Crystal record: RbCaHfNbO6 (F-43m)

RbCaHfNbO6 was derived from KCaZrNbO6 (F-43m) by replacing Zr by Hf, then replacing K by Rb.

Method
The geometry is from PBEsol (Quantum ESPRESSO, 45 Ry cutoff) under symmetry constraints. Single-point runs followed with the hybrid HSE06 (VASP). Values from the machine-learned potential MACE-MPA-0 and LDA (VASP) follow a separate relaxation.

Computing times, on virtual CPUs of a shared server
Method | k-points | One run
PBEsol (Quantum ESPRESSO) | 6×6×6 | 2.4 min on 2 CPUs
LDA (VASP) | 6×6×6 | not given
HSE06 (VASP) | 3×3×3 | not given
MACE-MPA-0 | n/a | under 1 s on 1 CPU
One run is the wall time to compute the 10-atom cell from scratch, at fixed geometry with those k-points, plus any analysis of its bands, orbitals and charges, which differs between methods.

A machine-learned potential finds that this structure, once disturbed, distorts and gains at least 30 meV per atom.

Structure
The crystal is cubic (F-43m). Its primitive cell in extended XYZ format, in Å:
10
Lattice="0 4.05 4.05 4.05 0 4.05 4.05 4.05 0" pbc="T T T"
O 1.983 4.05 4.05
O 6.117 4.05 4.05
O 4.05 1.983 4.05
O 4.05 6.117 4.05
O 4.05 4.05 1.983
O 4.05 4.05 6.117
Rb 2.025 2.025 2.025
Ca 6.075 6.075 6.075
Hf 4.05 4.05 4.05
Nb 0 0 0

Hf has 6 O at 2.07 Å; Nb has 6 O at 1.98 Å.

Properties
Property | PBEsol | HSE06 | MACE-MPA-0 | LDA
Band gap (eV) | 2.49 | 3.87 | n/a | 2.44
Formation energy (eV/atom) | −2.955 | n/a | −2.969 | −3.280
Volume per atom (Å³) | 13.29 | n/a | 13.80 | 12.94
Harmonic-mean electron mass (m_e) | 0.492 | n/a | n/a | 0.465
Highest TO phonon at Γ (cm⁻¹) | n/a | n/a | 841 | n/a

In PBEsol the gap is direct; the valence edge is mainly O p; the conduction edge is mainly Nb d and Hf d.

Stability
At 0 K, PBEsol in the program VASP finds it unstable, with imaginary vibration at the zone centre (down to 167i cm⁻¹).